Relaxed structures: Rb2Cd2SSe2

In Rb2Cd2SSe2, every Rb atom was replaced by Na, K or Cs. Each began in the structure of Rb2Cd2SSe2, and the atoms and the lattice relaxed within its symmetry.

Rb2Cd2SSe2 (C2/m), relaxed in mBEEF (VASP):
{"group": "C2/m", "cell": {"a": 14.49, "b": 4.421, "c": 8.365, "beta": 122.49}, "sites": [["Cd", "4i", 0.1914, 0, 0.0763], ["Rb", "4i", 0.0631, 0.5, 0.3316], ["S", "2a", 0, 0, 0], ["Se", "4i", 0.1899, 0, 0.7427]]}

Rb2Cd2SSe2 (C2/m), relaxed in optB88-vdW (SIESTA):
{"group": "C2/m", "cell": {"a": 14.414, "b": 4.392, "c": 8.335, "beta": 122.95}, "sites": [["Cd", "4i", 0.1951, 0, 0.0823], ["Rb", "4i", 0.0592, 0.5, 0.3271], ["S", "2a", 0, 0, 0], ["Se", "4i", 0.1803, 0, 0.7301]]}

Na2Cd2SSe2 (C2/m), relaxed in PBEsol (our DFT code):
{"group": "C2/m", "cell": {"a": 13.727, "b": 4.175, "c": 7.1, "beta": 115.55}, "sites": [["Cd", "4i", 0.1804, 0, 0.304], ["Na", "4i", 0.0939, 0.5, 0.8671], ["S", "2a", 0, 0, 0], ["Se", "4i", 0.1972, 0, 0.6944]]}

Na2Cd2SSe2 (C2/m), relaxed in optB88-vdW (SIESTA):
{"group": "C2/m", "cell": {"a": 13.854, "b": 4.204, "c": 7.188, "beta": 114.96}, "sites": [["Cd", "4i", 0.1807, 0, 0.3032], ["Na", "4i", 0.0914, 0.5, 0.8617], ["S", "2a", 0, 0, 0], ["Se", "4i", 0.1927, 0, 0.6927]]}

K2Cd2SSe2 (C2/m), relaxed in mBEEF (VASP):
{"group": "C2/m", "cell": {"a": 14.615, "b": 4.378, "c": 7.935, "beta": 122.53}, "sites": [["Cd", "4i", 0.1882, 0, 0.0706], ["K", "4i", 0.075, 0.5, 0.3328], ["S", "2a", 0, 0, 0], ["Se", "4i", 0.1932, 0, 0.7299]]}

K2Cd2SSe2 (C2/m), relaxed in optB88-vdW (SIESTA):
{"group": "C2/m", "cell": {"a": 14.445, "b": 4.326, "c": 7.977, "beta": 123.22}, "sites": [["Cd", "4i", 0.1951, 0, 0.0867], ["K", "4i", 0.0581, 0.5, 0.3224], ["S", "2a", 0, 0, 0], ["Se", "4i", 0.1769, 0, 0.7162]]}

Cs2Cd2SSe2 (C2/m), relaxed in PBEsol (our DFT code):
{"group": "C2/m", "cell": {"a": 14.263, "b": 4.381, "c": 8.674, "beta": 122.79}, "sites": [["Cd", "4i", 0.1928, 0, 0.0738], ["Cs", "4i", 0.0606, 0.5, 0.3324], ["S", "2a", 0, 0, 0], ["Se", "4i", 0.1876, 0, 0.7522]]}

Cs2Cd2SSe2 (C2/m), relaxed in mBEEF (VASP):
{"group": "C2/m", "cell": {"a": 14.584, "b": 4.491, "c": 8.841, "beta": 122.13}, "sites": [["Cd", "4i", 0.19, 0, 0.0692], ["Cs", "4i", 0.0635, 0.5, 0.3344], ["S", "2a", 0, 0, 0], ["Se", "4i", 0.195, 0, 0.7607]]}

Cs2Cd2SSe2 (C2/m), relaxed in optB88-vdW (SIESTA):
{"group": "C2/m", "cell": {"a": 14.44, "b": 4.454, "c": 8.742, "beta": 122.89}, "sites": [["Cd", "4i", 0.1946, 0, 0.0769], ["Cs", "4i", 0.0626, 0.5, 0.3322], ["S", "2a", 0, 0, 0], ["Se", "4i", 0.1839, 0, 0.7451]]}

Cs2Cd2SSe2 (C2/m), held on the lattice of Rb2Cd2SSe2, relaxed in r2SCAN (our DFT code):
{"group": "C2/m", "cell": {"a": 14.379, "b": 4.375, "c": 8.368, "beta": 122.89}, "sites": [["Cd", "4i", 0.191, 0, 0.0753], ["Cs", "4i", 0.0609, 0.5, 0.3407], ["S", "2a", 0, 0, 0], ["Se", "4i", 0.19, 0, 0.7467]]}

Cs2Cd2SSe2 (C2/m), held on the lattice of Rb2Cd2SSe2, relaxed in PBEsol (our DFT code):
{"group": "C2/m", "cell": {"a": 14.257, "b": 4.325, "c": 8.308, "beta": 123.32}, "sites": [["Cd", "4i", 0.1921, 0, 0.0761], ["Cs", "4i", 0.0597, 0.5, 0.3382], ["S", "2a", 0, 0, 0], ["Se", "4i", 0.1869, 0, 0.7435]]}

Cs2Cd2SSe2 (C2/m), held on the lattice of Rb2Cd2SSe2, relaxed in mBEEF (VASP):
{"group": "C2/m", "cell": {"a": 14.491, "b": 4.421, "c": 8.365, "beta": 122.5}, "sites": [["Cd", "4i", 0.1901, 0, 0.0746], ["Cs", "4i", 0.0632, 0.5, 0.3411], ["S", "2a", 0, 0, 0], ["Se", "4i", 0.194, 0, 0.7501]]}

Cs2Cd2SSe2 (C2/m), held on the lattice of Rb2Cd2SSe2, relaxed in optB88-vdW (SIESTA):
{"group": "C2/m", "cell": {"a": 14.414, "b": 4.391, "c": 8.338, "beta": 122.97}, "sites": [["Cd", "4i", 0.1934, 0, 0.0791], ["Cs", "4i", 0.06, 0.5, 0.3363], ["S", "2a", 0, 0, 0], ["Se", "4i", 0.1849, 0, 0.7373]]}
